Relaxed structures: Cd2ZnSTe2

In Cd2ZnSTe2, every Cd atom was replaced by Mg, Hg or Pb. Each began in the structure of Cd2ZnSTe2, and the atoms and the lattice relaxed within its symmetry.

Mg2ZnSTe2 (P3m1), held on the lattice of Cd2ZnSTe2, relaxed in PBE (VASP):
{"group": "P3m1", "cell": {"a": 4.405, "c": 10.959}, "sites": [["Mg", "1b", "1/3", "2/3", 0.3044], ["Mg", "1c", "2/3", "1/3", 0.669], ["S", "1b", "1/3", "2/3", 0.0778], ["Te", "1a", 0, 0, 0.772], ["Te", "1c", "2/3", "1/3", 0.41], ["Zn", "1a", 0, 0, 0.0169]]}
